Relaxed structures: Y2ScGaN4

In Y2ScGaN4, one Ga atom in 4 was replaced by Cd, Sn or Pb. All runs used one cell of 32 atoms, in which the atoms and the lattice relaxed.

Cd substituting for Ga in Y2ScGaN4 (R3m), 1 in 4, relaxed in PBEsol:
{"group": "R3m", "cell": {"a": 6.632, "c": 31.489}, "sites": [["Cd", "3a", 0, 0, 0.2524], ["Ga", "9b", 0.0017, 0.5008, 0.2519], ["N", "3a", 0, 0, 0.1268], ["N", "3a", 0, 0, 0.3688], ["N", "3a", 0, 0, 0.6238], ["N", "3a", 0, 0, 0.8822], ["N", "9b", 0.0017, 0.5008, 0.3697], ["N", "9b", 0.0152, 0.5076, 0.6251], ["N", "9b", 0.1675, 0.335, 0.4592], ["N", "9b", 0.1749, 0.3498, 0.2143], ["Sc", "3a", 0, 0, 0.995], ["Sc", "9b", 0.0001, 0.5001, 0.9944], ["Y", "3a", 0, 0, 0.5032], ["Y", "3a", 0, 0, 0.7471], ["Y", "9b", 0.0004, 0.5002, 0.7469], ["Y", "9b", 0.1669, 0.3339, 0.8388]]}

Sn substituting for Ga in Y2ScGaN4 (R3m), 1 in 4, relaxed in PBEsol:
{"group": "R3m", "cell": {"a": 6.57, "c": 31.836}, "sites": [["Ga", "9b", 0.1669, 0.3338, 0.5854], ["N", "3a", 0, 0, 0.1265], ["N", "3a", 0, 0, 0.3687], ["N", "3a", 0, 0, 0.6227], ["N", "3a", 0, 0, 0.8829], ["N", "9b", 0.0007, 0.5004, 0.3685], ["N", "9b", 0.0024, 0.5012, 0.6231], ["N", "9b", 0.1667, 0.3334, 0.4598], ["N", "9b", 0.168, 0.3361, 0.2157], ["Sc", "3a", 0, 0, 0.9957], ["Sc", "9b", 0.169, 0.338, 0.33], ["Sn", "3a", 0, 0, 0.2526], ["Y", "3a", 0, 0, 0.5038], ["Y", "3a", 0, 0, 0.7476], ["Y", "9b", 0.0022, 0.5011, 0.5033], ["Y", "9b", 0.1667, 0.3335, 0.0807]]}

Pb substituting for Ga in Y2ScGaN4 (R3m), 1 in 4, relaxed in PBEsol:
{"group": "R3m", "cell": {"a": 6.6, "c": 31.907}, "sites": [["Ga", "9b", 0.167, 0.334, 0.5854], ["N", "3a", 0, 0, 0.1265], ["N", "3a", 0, 0, 0.3685], ["N", "3a", 0, 0, 0.6233], ["N", "3a", 0, 0, 0.8822], ["N", "9b", 0.0021, 0.501, 0.3689], ["N", "9b", 0.0125, 0.5062, 0.6238], ["N", "9b", 0.1672, 0.3343, 0.4595], ["N", "9b", 0.1727, 0.3455, 0.2148], ["Pb", "3a", 0, 0, 0.2527], ["Sc", "3a", 0, 0, 0.9963], ["Sc", "9b", 0.1698, 0.3397, 0.3304], ["Y", "3a", 0, 0, 0.5028], ["Y", "3a", 0, 0, 0.7478], ["Y", "9b", 0.0026, 0.5013, 0.5032], ["Y", "9b", 0.1667, 0.3334, 0.0807]]}
